Relaxed structures: Hg2PBr

Sheets with different numbers of (0001) layers were taken from layered Hg2PBr, stacked as in the bulk. Indices refer to the conventional cell of the ordered crystal (R3m). Each sheet stands free in vacuum, and its atoms and in-plane lattice relaxed.

A sheet of Hg2PBr (R3m), 1 layer, relaxed in PBE+D3(BJ) (VASP):
4
Lattice="4.3375 0 0 -2.1688 3.7564 0 0 0 17.1677" pbc="T T F"
Hg 0 0 6.576
P 0 2.504 6.696
Hg 0 2.504 9.153
Br 2.169 1.252 10.601

A sheet of Hg2PBr (R3m), 2 layers, relaxed in PBE+D3(BJ) (VASP):
8
Lattice="4.3321 0 0 -2.166 3.7517 0 0 0 24.7677" pbc="T T F"
Hg 0 0 6.692
P 0 2.501 6.811
Hg 0 2.501 9.273
Br 2.166 1.251 10.744
Hg 2.166 1.251 14.003
P 0 0 14.192
Hg 0 0 16.643
Br 0 2.501 18.093

A sheet of Hg2PBr (R3m), 3 layers, relaxed in PBE+D3(BJ) (VASP):
12
Lattice="4.3337 0 0 -2.1669 3.7531 0 0 0 32.3677" pbc="T T F"
Hg 0 0 6.841
P 0 2.502 6.956
Hg 0 2.502 9.418
Br 2.167 1.251 10.893
Hg 2.167 1.251 14.114
P 0 0 14.296
Hg 0 0 16.739
Br 0 2.502 18.233
Hg 0 2.502 21.465
P 2.167 1.251 21.659
Hg 2.167 1.251 24.108
Br 0 0 25.559
